Relaxed structures: TiN

In TiN, every Ti atom was replaced by Zr, Nb or Hf. Each began in the structure of TiN, and the atoms and the lattice relaxed within its symmetry.

HfN (Fm-3m), held on the lattice of TiN, relaxed in PBEsol (VASP):
{"group": "Fm-3m", "cell": {"a": 4.206}, "sites": [["Hf", "4a", 0, 0, 0], ["N", "4b", 0, 0, 0.5]]}
